Relaxed structures: Pt3Sn

Hydrostatic pressure was applied to Pt3Sn. The atoms and the lattice relaxed at each pressure.

Pt3Sn (Pm-3m), at 2 GPa, relaxed in PBE (VASP):
{"group": "Pm-3m", "cell": {"a": 4.047}, "sites": [["Pt", "3c", 0, 0.5, 0.5], ["Sn", "1a", 0, 0, 0]]}

Pt3Sn (Pm-3m), at 2 GPa, relaxed in LDA (GPAW):
{"group": "Pm-3m", "cell": {"a": 3.965}, "sites": [["Pt", "3c", 0, 0.5, 0.5], ["Sn", "1a", 0, 0, 0]]}

Pt3Sn (Pm-3m), at 4 GPa, relaxed in PBE (VASP):
{"group": "Pm-3m", "cell": {"a": 4.035}, "sites": [["Pt", "3c", 0, 0.5, 0.5], ["Sn", "1a", 0, 0, 0]]}

Pt3Sn (Pm-3m), at 4 GPa, relaxed in LDA (GPAW):
{"group": "Pm-3m", "cell": {"a": 3.955}, "sites": [["Pt", "3c", 0, 0.5, 0.5], ["Sn", "1a", 0, 0, 0]]}

Pt3Sn (Pm-3m), at 6 GPa, relaxed in PBE (VASP):
{"group": "Pm-3m", "cell": {"a": 4.023}, "sites": [["Pt", "3c", 0, 0.5, 0.5], ["Sn", "1a", 0, 0, 0]]}

Pt3Sn (Pm-3m), at 6 GPa, relaxed in LDA (GPAW):
{"group": "Pm-3m", "cell": {"a": 3.945}, "sites": [["Pt", "3c", 0, 0.5, 0.5], ["Sn", "1a", 0, 0, 0]]}

Pt3Sn (Pm-3m), at 8 GPa, relaxed in PBE (VASP):
{"group": "Pm-3m", "cell": {"a": 4.011}, "sites": [["Pt", "3c", 0, 0.5, 0.5], ["Sn", "1a", 0, 0, 0]]}

Pt3Sn (Pm-3m), at 8 GPa, relaxed in LDA (GPAW):
{"group": "Pm-3m", "cell": {"a": 3.936}, "sites": [["Pt", "3c", 0, 0.5, 0.5], ["Sn", "1a", 0, 0, 0]]}

Pt3Sn (Pm-3m), at 8 GPa, relaxed in r2SCAN (GPAW):
{"group": "Pm-3m", "cell": {"a": 3.988}, "sites": [["Pt", "3c", 0, 0.5, 0.5], ["Sn", "1a", 0, 0, 0]]}

Pt3Sn (Pm-3m), at 8 GPa, relaxed in PBEsol (SIESTA):
{"group": "Pm-3m", "cell": {"a": 3.972}, "sites": [["Pt", "3c", 0, 0.5, 0.5], ["Sn", "1a", 0, 0, 0]]}
